Relaxed structures: Cd2ZnSeTe2

Shear strain was applied to Cd2ZnSeTe2 between [001] and [100]. The strain is the decrease of the right angle between them, in hundredths of a radian. Indices refer to the conventional cell of the ordered crystal (I-4m2). Only the atoms relaxed in the strained cells.

Cd2ZnSeTe2 (I-4m2), relaxed in LDA (our DFT code):
{"group": "I-4m2", "cell": {"a": 4.341, "c": 18.416}, "sites": [["Cd", "4e", 0, 0, 0.1705], ["Se", "2d", 0, 0.5, 0.75], ["Te", "4f", 0, 0.5, 0.0785], ["Zn", "2b", 0, 0, 0.5]]}

Cd2ZnSeTe2 (I-4m2), relaxed in r2SCAN+D3(BJ)-ATM (our DFT code):
{"group": "I-4m2", "cell": {"a": 4.409, "c": 18.761}, "sites": [["Cd", "4e", 0, 0, 0.1705], ["Se", "2d", 0, 0.5, 0.75], ["Te", "4f", 0, 0.5, 0.0783], ["Zn", "2b", 0, 0, 0.5]]}

Cd2ZnSeTe2 (I-4m2), relaxed in rev-vdW-DF2 (CP2K):
{"group": "I-4m2", "cell": {"a": 4.477, "c": 18.981}, "sites": [["Cd", "4e", 0, 0, 0.1704], ["Se", "2d", 0, 0.5, 0.75], ["Te", "4f", 0, 0.5, 0.0786], ["Zn", "2b", 0, 0, 0.5]]}

Cd2ZnSeTe2 (I-4m2), +1.2% shear strain between [001] and [100], relaxed in HSE06 (our DFT code):
{"group": "Cm", "cell": {"a": 19.343, "b": 4.442, "c": 4.442, "beta": 102.59}, "sites": [["Cd", "2a", 0.1705, 0, 0.1681], ["Cd", "2a", 0.3295, 0.5, 0.8273], ["Se", "2a", 0.25, 0.5, 0.2511], ["Te", "2a", 0.0788, 0, 0.5799], ["Te", "2a", 0.4212, 0, 0.9237], ["Zn", "2a", 0, 0.5, 0.4999]]}

Cd2ZnSeTe2 (I-4m2), +1.2% shear strain between [001] and [100], relaxed in PBEsol (VASP):
{"group": "Cm", "cell": {"a": 19.121, "b": 4.397, "c": 4.397, "beta": 102.61}, "sites": [["Cd", "2a", 0.1703, 0, 0.1678], ["Cd", "2a", 0.3297, 0.5, 0.8274], ["Se", "2a", 0.25, 0.5, 0.2512], ["Te", "2a", 0.0783, 0, 0.5795], ["Te", "2a", 0.4217, 0, 0.9243], ["Zn", "2a", 0, 0.5, 0.4998]]}

Cd2ZnSeTe2 (I-4m2), +1.2% shear strain between [001] and [100], relaxed in r2SCAN (our DFT code):
{"group": "Cm", "cell": {"a": 19.308, "b": 4.429, "c": 4.429, "beta": 102.57}, "sites": [["Cd", "2a", 0.1704, 0, 0.1676], ["Cd", "2a", 0.3296, 0.5, 0.8272], ["Se", "2a", 0.25, 0.5, 0.2511], ["Te", "2a", 0.0784, 0, 0.5792], ["Te", "2a", 0.4216, 0, 0.9245], ["Zn", "2a", 0, 0.5, 0.5003]]}

Cd2ZnSeTe2 (I-4m2), +1.2% shear strain between [001] and [100], relaxed in LDA (our DFT code):
{"group": "Cm", "cell": {"a": 18.87, "b": 4.341, "c": 4.341, "beta": 102.61}, "sites": [["Cd", "2a", 0.1705, 0, 0.1678], ["Cd", "2a", 0.3295, 0.5, 0.8271], ["Se", "2a", 0.25, 0.5, 0.2512], ["Te", "2a", 0.0785, 0, 0.5795], ["Te", "2a", 0.4215, 0, 0.9244], ["Zn", "2a", 0, 0.5, 0.5]]}

Cd2ZnSeTe2 (I-4m2), +1.2% shear strain between [001] and [100], relaxed in r2SCAN+D3(BJ)-ATM (our DFT code):
{"group": "Cm", "cell": {"a": 19.22, "b": 4.409, "c": 4.409, "beta": 102.57}, "sites": [["Cd", "2a", 0.1705, 0, 0.1674], ["Cd", "2a", 0.3296, 0.5, 0.8271], ["Se", "2a", 0.25, 0.5, 0.2512], ["Te", "2a", 0.0783, 0, 0.5791], ["Te", "2a", 0.4217, 0, 0.9248], ["Zn", "2a", 0, 0.5, 0.5004]]}

Cd2ZnSeTe2 (I-4m2), +2.4% shear strain between [001] and [100], relaxed in HSE06 (our DFT code):
{"group": "Cm", "cell": {"a": 19.292, "b": 4.442, "c": 4.443, "beta": 101.93}, "sites": [["Cd", "2a", 0.1706, 0, 0.1657], ["Cd", "2a", 0.3295, 0.5, 0.825], ["Se", "2a", 0.25, 0.5, 0.2522], ["Te", "2a", 0.0788, 0, 0.581], ["Te", "2a", 0.4211, 0, 0.9262], ["Zn", "2a", 0, 0.5, 0.4999]]}

Cd2ZnSeTe2 (I-4m2), +2.4% shear strain between [001] and [100], relaxed in PBEsol (VASP):
{"group": "Cm", "cell": {"a": 19.071, "b": 4.397, "c": 4.398, "beta": 101.95}, "sites": [["Cd", "2a", 0.1703, 0, 0.1652], ["Cd", "2a", 0.3297, 0.5, 0.8252], ["Se", "2a", 0.25, 0.5, 0.2524], ["Te", "2a", 0.0783, 0, 0.5806], ["Te", "2a", 0.4216, 0, 0.9269], ["Zn", "2a", 0, 0.5, 0.4996]]}

Cd2ZnSeTe2 (I-4m2), +2.4% shear strain between [001] and [100], relaxed in r2SCAN (our DFT code):
{"group": "Cm", "cell": {"a": 19.257, "b": 4.429, "c": 4.43, "beta": 101.92}, "sites": [["Cd", "2a", 0.1705, 0, 0.1648], ["Cd", "2a", 0.3296, 0.5, 0.8248], ["Se", "2a", 0.25, 0.5, 0.2522], ["Te", "2a", 0.0784, 0, 0.5801], ["Te", "2a", 0.4216, 0, 0.9275], ["Zn", "2a", 0, 0.5, 0.5006]]}

Cd2ZnSeTe2 (I-4m2), +2.4% shear strain between [001] and [100], relaxed in LDA (our DFT code):
{"group": "Cm", "cell": {"a": 18.821, "b": 4.341, "c": 4.341, "beta": 101.96}, "sites": [["Cd", "2a", 0.1705, 0, 0.1651], ["Cd", "2a", 0.3295, 0.5, 0.8248], ["Se", "2a", 0.25, 0.5, 0.2524], ["Te", "2a", 0.0785, 0, 0.5806], ["Te", "2a", 0.4215, 0, 0.9272], ["Zn", "2a", 0, 0.5, 0.5]]}

Cd2ZnSeTe2 (I-4m2), +2.4% shear strain between [001] and [100], relaxed in r2SCAN+D3(BJ)-ATM (our DFT code):
{"group": "Cm", "cell": {"a": 19.169, "b": 4.409, "c": 4.409, "beta": 101.92}, "sites": [["Cd", "2a", 0.1705, 0, 0.1644], ["Cd", "2a", 0.3296, 0.5, 0.8246], ["Se", "2a", 0.25, 0.5, 0.2524], ["Te", "2a", 0.0783, 0, 0.5799], ["Te", "2a", 0.4216, 0, 0.9279], ["Zn", "2a", 0, 0.5, 0.5008]]}

Cd2ZnSeTe2 (I-4m2), +3.6% shear strain between [001] and [100], relaxed in HSE06 (our DFT code):
{"group": "Cm", "cell": {"a": 19.241, "b": 4.442, "c": 4.443, "beta": 101.28}, "sites": [["Cd", "2a", 0.1706, 0, 0.1633], ["Cd", "2a", 0.3295, 0.5, 0.8228], ["Se", "2a", 0.25, 0.5, 0.2532], ["Te", "2a", 0.0788, 0, 0.5821], ["Te", "2a", 0.4211, 0, 0.9287], ["Zn", "2a", 0, 0.5, 0.4999]]}

Cd2ZnSeTe2 (I-4m2), +3.6% shear strain between [001] and [100], relaxed in PBEsol (VASP):
{"group": "Cm", "cell": {"a": 19.021, "b": 4.397, "c": 4.398, "beta": 101.3}, "sites": [["Cd", "2a", 0.1704, 0, 0.1626], ["Cd", "2a", 0.3297, 0.5, 0.823], ["Se", "2a", 0.25, 0.5, 0.2536], ["Te", "2a", 0.0783, 0, 0.5816], ["Te", "2a", 0.4216, 0, 0.9296], ["Zn", "2a", 0, 0.5, 0.4995]]}

Cd2ZnSeTe2 (I-4m2), +3.6% shear strain between [001] and [100], relaxed in r2SCAN (our DFT code):
{"group": "Cm", "cell": {"a": 19.207, "b": 4.429, "c": 4.43, "beta": 101.26}, "sites": [["Cd", "2a", 0.1705, 0, 0.162], ["Cd", "2a", 0.3296, 0.5, 0.8224], ["Se", "2a", 0.25, 0.5, 0.2533], ["Te", "2a", 0.0784, 0, 0.5809], ["Te", "2a", 0.4215, 0, 0.9304], ["Zn", "2a", 0, 0.5, 0.501]]}

Cd2ZnSeTe2 (I-4m2), +3.6% shear strain between [001] and [100], relaxed in LDA (our DFT code):
{"group": "Cm", "cell": {"a": 18.771, "b": 4.341, "c": 4.342, "beta": 101.3}, "sites": [["Cd", "2a", 0.1705, 0, 0.1624], ["Cd", "2a", 0.3296, 0.5, 0.8224], ["Se", "2a", 0.25, 0.5, 0.2536], ["Te", "2a", 0.0785, 0, 0.5817], ["Te", "2a", 0.4214, 0, 0.93], ["Zn", "2a", 0, 0.5, 0.5]]}

Cd2ZnSeTe2 (I-4m2), +3.6% shear strain between [001] and [100], relaxed in r2SCAN+D3(BJ)-ATM (our DFT code):
{"group": "Cm", "cell": {"a": 19.119, "b": 4.409, "c": 4.41, "beta": 101.26}, "sites": [["Cd", "2a", 0.1705, 0, 0.1613], ["Cd", "2a", 0.3296, 0.5, 0.8222], ["Se", "2a", 0.25, 0.5, 0.2535], ["Te", "2a", 0.0783, 0, 0.5807], ["Te", "2a", 0.4216, 0, 0.931], ["Zn", "2a", 0, 0.5, 0.5013]]}

Cd2ZnSeTe2 (I-4m2), +3.6% shear strain between [001] and [100], relaxed in rev-vdW-DF2 (CP2K):
{"group": "Cm", "cell": {"a": 19.347, "b": 4.477, "c": 4.477, "beta": 101.31}, "sites": [["Cd", "2a", 0.1705, 0, 0.1614], ["Cd", "2a", 0.3296, 0.5, 0.8239], ["Se", "2a", 0.2499, 0.5, 0.2541], ["Te", "2a", 0.0787, 0, 0.5808], ["Te", "2a", 0.4213, 0, 0.9296], ["Zn", "2a", 0.0001, 0.5, 0.5002]]}
